Relaxed structures: AlIn3N2As2

A uniaxial stress strained AlIn3N2As2 along [100]. Positive strain is tensile. Indices refer to the conventional cell of the ordered crystal (Pm). The atoms and the rest of the lattice relaxed, so that the only stress is the imposed one.

AlIn3N2As2 (Pm), -0.75% uniaxial strain along [100], relaxed in PBEsol (VASP):
{"group": "Pm", "cell": {"a": 5.132, "b": 3.659, "c": 8.034, "beta": 91.24}, "sites": [["Al", "1a", 0.9558, 0, 0.4172], ["As", "1a", 0.2167, 0, 0.1556], ["As", "1b", 0.7174, 0.5, 0.8583], ["In", "1a", 0.0722, 0, 0.8374], ["In", "1b", 0.4538, 0.5, 0.5752], ["In", "1b", 0.575, 0.5, 0.1667], ["N", "1a", 0.2209, 0, 0.5822], ["N", "1b", 0.7882, 0.5, 0.4074]]}

AlIn3N2As2 (Pm), -1.5% uniaxial strain along [100], relaxed in PBEsol (VASP):
{"group": "Pm", "cell": {"a": 5.093, "b": 3.663, "c": 8.066, "beta": 91.22}, "sites": [["Al", "1a", 0.956, 0, 0.4171], ["As", "1a", 0.2154, 0, 0.1553], ["As", "1b", 0.7159, 0.5, 0.8586], ["In", "1a", 0.073, 0, 0.8372], ["In", "1b", 0.4541, 0.5, 0.5753], ["In", "1b", 0.5759, 0.5, 0.167], ["N", "1a", 0.2209, 0, 0.5824], ["N", "1b", 0.7888, 0.5, 0.4072]]}

AlIn3N2As2 (Pm), -2.25% uniaxial strain along [100], relaxed in PBEsol (VASP):
{"group": "Pm", "cell": {"a": 5.054, "b": 3.667, "c": 8.1, "beta": 91.2}, "sites": [["Al", "1a", 0.9563, 0, 0.4169], ["As", "1a", 0.214, 0, 0.1549], ["As", "1b", 0.7142, 0.5, 0.859], ["In", "1a", 0.0739, 0, 0.8369], ["In", "1b", 0.4546, 0.5, 0.5755], ["In", "1b", 0.5767, 0.5, 0.1673], ["N", "1a", 0.221, 0, 0.5825], ["N", "1b", 0.7894, 0.5, 0.407]]}

AlIn3N2As2 (Pm), -2.25% uniaxial strain along [100], other dimensions held, relaxed in PBEsol (VASP):
{"group": "Pm", "cell": {"a": 5.054, "b": 3.654, "c": 8.004, "beta": 91.23}, "sites": [["Al", "1a", 0.9542, 0, 0.4172], ["As", "1a", 0.2154, 0, 0.1563], ["As", "1b", 0.7158, 0.5, 0.8577], ["In", "1a", 0.0747, 0, 0.8382], ["In", "1b", 0.4525, 0.5, 0.5745], ["In", "1b", 0.5771, 0.5, 0.1661], ["N", "1a", 0.2208, 0, 0.5826], ["N", "1b", 0.7894, 0.5, 0.4074]]}
